Relaxed structures: SrCaMgPAs

In SrCaMgPAs, a fraction x of the Ca atoms was replaced by Ba. Every composition used one cell of 10 atoms with 2 of these sites, and the atoms and the lattice relaxed.

SrCaMgPAs (Cmc21), relaxed in r2SCAN+D3(BJ) (our DFT code):
{"group": "Cmc2_1", "cell": {"a": 4.295, "b": 16.583, "c": 7.132}, "sites": [["As", "4a", 0, 0.4403, 0.4556], ["Ca", "4a", 0, 0.0325, 0.6634], ["Mg", "4a", 0, 0.4041, 0.8263], ["P", "4a", 0, 0.1679, 0.4179], ["Sr", "4a", 0, 0.2037, 0.9919]]}

SrCaMgPAs (Cmc21), relaxed in LDA (SIESTA):
{"group": "Cmc2_1", "cell": {"a": 4.267, "b": 16.432, "c": 6.981}, "sites": [["As", "4a", 0, 0.4395, 0.4516], ["Ca", "4a", 0, 0.031, 0.6618], ["Mg", "4a", 0, 0.403, 0.8287], ["P", "4a", 0, 0.1697, 0.4236], ["Sr", "4a", 0, 0.2026, 0.9895]]}

Sr2BaCaMg2P2As2 (Cm), relaxed in PBEsol (our DFT code):
{"group": "Cm", "cell": {"a": 16.299, "b": 4.33, "c": 7.721, "beta": 91.14}, "sites": [["As", "2a", 0.0633, 0.5, 0.0516], ["As", "2a", 0.4429, 0, 0.5209], ["Ba", "2a", 0.457, 0.5, 0.8327], ["Ca", "2a", 0.0404, 0, 0.3393], ["Mg", "2a", 0.0976, 0.5, 0.6786], ["Mg", "2a", 0.4055, 0, 0.1846], ["P", "2a", 0.1706, 0, 0.6007], ["P", "2a", 0.326, 0.5, 0.1066], ["Sr", "2a", 0.2047, 0, 0.9935], ["Sr", "2a", 0.292, 0.5, 0.4813]]}

Sr2BaCaMg2P2As2 (Cm), relaxed in r2SCAN+D3(BJ) (our DFT code):
{"group": "Cm", "cell": {"a": 16.367, "b": 4.342, "c": 7.754, "beta": 91.24}, "sites": [["As", "2a", 0.0562, 0.5, 0.4813], ["As", "2a", 0.4372, 0, 0.9487], ["Ba", "2a", 0.0436, 0, 0.1685], ["Ca", "2a", 0.4594, 0.5, 0.6622], ["Mg", "2a", 0.0944, 0.5, 0.8146], ["Mg", "2a", 0.4025, 0, 0.3229], ["P", "2a", 0.1732, 0, 0.8917], ["P", "2a", 0.3301, 0.5, 0.3985], ["Sr", "2a", 0.2076, 0, 0.5173], ["Sr", "2a", 0.2958, 0.5, 0.0045]]}

Sr2BaCaMg2P2As2 (Cm), relaxed in LDA (SIESTA):
{"group": "Cm", "cell": {"a": 16.168, "b": 4.304, "c": 7.653, "beta": 91.15}, "sites": [["As", "2a", 0.0641, 0.5, 0.0536], ["As", "2a", 0.4424, 0, 0.5215], ["Ba", "2a", 0.4571, 0.5, 0.833], ["Ca", "2a", 0.0402, 0, 0.3399], ["Mg", "2a", 0.0977, 0.5, 0.6789], ["Mg", "2a", 0.4054, 0, 0.1839], ["P", "2a", 0.1713, 0, 0.5991], ["P", "2a", 0.325, 0.5, 0.1056], ["Sr", "2a", 0.2043, 0, 0.993], ["Sr", "2a", 0.2924, 0.5, 0.4813]]}

SrBaMgPAs (Cmc21), relaxed in PBEsol (our DFT code):
{"group": "Cmc2_1", "cell": {"a": 4.367, "b": 16.16, "c": 8.139}, "sites": [["As", "4a", 0, 0.4412, 0.0218], ["Ba", "4a", 0, 0.0518, 0.8314], ["Mg", "4a", 0, 0.4022, 0.6887], ["P", "4a", 0, 0.1775, 0.12], ["Sr", "4a", 0, 0.2051, 0.4829]]}

SrBaMgPAs (Cmc21), relaxed in r2SCAN+D3(BJ) (our DFT code):
{"group": "Cmc2_1", "cell": {"a": 4.381, "b": 16.199, "c": 8.202}, "sites": [["As", "4a", 0, 0.4425, 0.4806], ["Ba", "4a", 0, 0.0535, 0.6703], ["Mg", "4a", 0, 0.402, 0.8107], ["P", "4a", 0, 0.1775, 0.3776], ["Sr", "4a", 0, 0.2042, 0.0158]]}
